Relaxed structures: Cd4ZnO5

In Cd4ZnO5, every Zn atom was replaced by Mg, Cu, Sn or Hg. Each began in the structure of Cd4ZnO5, and the atoms and the lattice relaxed within its symmetry.

Cd4ZnO5 (I4), relaxed in r2SCAN (VASP):
{"group": "I4", "cell": {"a": 7.315, "c": 4.691}, "sites": [["Cd", "8c", 0.0983, 0.2977, 0.0008], ["O", "2a", 0, 0, 0.0237], ["O", "8c", 0.0883, 0.2819, 0.5041], ["Zn", "2a", 0, 0, 0.4836]]}

Cd4ZnO5 (I4), relaxed in PBEsol (VASP):
{"group": "I4", "cell": {"a": 7.293, "c": 4.673}, "sites": [["Cd", "8c", 0.0981, 0.2978, 0.0007], ["O", "2a", 0, 0, 0.0231], ["O", "8c", 0.088, 0.2815, 0.5041], ["Zn", "2a", 0, 0, 0.4848]]}

Cd4MgO5 (I4/m), relaxed in r2SCAN (VASP):
{"group": "I4/m", "cell": {"a": 7.335, "c": 4.64}, "sites": [["Cd", "8h", 0.0974, 0.2984, 0], ["Mg", "2b", 0, 0, 0.5], ["O", "2a", 0, 0, 0], ["O", "8h", 0.0874, 0.2796, 0.5]]}

Cd4MgO5 (I4/m), relaxed in PBEsol (VASP):
{"group": "I4/m", "cell": {"a": 7.318, "c": 4.625}, "sites": [["Cd", "8h", 0.097, 0.2987, 0], ["Mg", "2b", 0, 0, 0.5], ["O", "2a", 0, 0, 0], ["O", "8h", 0.0878, 0.2805, 0.5]]}

Cd4CuO5 (I4/m), spin-polarized, unstable to distortion according to a learned potential, relaxed in PBEsol (VASP):
{"group": "I4/m", "cell": {"a": 7.243, "c": 4.698}, "sites": [["Cd", "8h", 0.0976, 0.2965, 0], ["Cu", "2b", 0, 0, 0.5], ["O", "2a", 0, 0, 0], ["O", "8h", 0.0841, 0.2763, 0.5]]}

Cd4SnO5 (I4), relaxed in PBEsol (VASP):
{"group": "I4", "cell": {"a": 7.394, "c": 4.956}, "sites": [["Cd", "8c", 0.0986, 0.2983, 0.9905], ["O", "2a", 0, 0, 0.1031], ["O", "8c", 0.1049, 0.3046, 0.4861], ["Sn", "2a", 0, 0, 0.5174]]}

Cd4SnO5 (I4), held on the lattice of Cd4ZnO5, relaxed in r2SCAN (VASP):
{"group": "I4", "cell": {"a": 7.314, "c": 4.691}, "sites": [["Cd", "8c", 0.0986, 0.2972, 0.9873], ["O", "2a", 0, 0, 0.1069], ["O", "8c", 0.1023, 0.304, 0.4849], ["Sn", "2a", 0, 0, 0.5312]]}

Cd4SnO5 (I4), held on the lattice of Cd4ZnO5, relaxed in PBEsol (VASP):
{"group": "I4", "cell": {"a": 7.293, "c": 4.673}, "sites": [["Cd", "8c", 0.0988, 0.2976, 0.9877], ["O", "2a", 0, 0, 0.1006], ["O", "8c", 0.1023, 0.3039, 0.486], ["Sn", "2a", 0, 0, 0.5317]]}
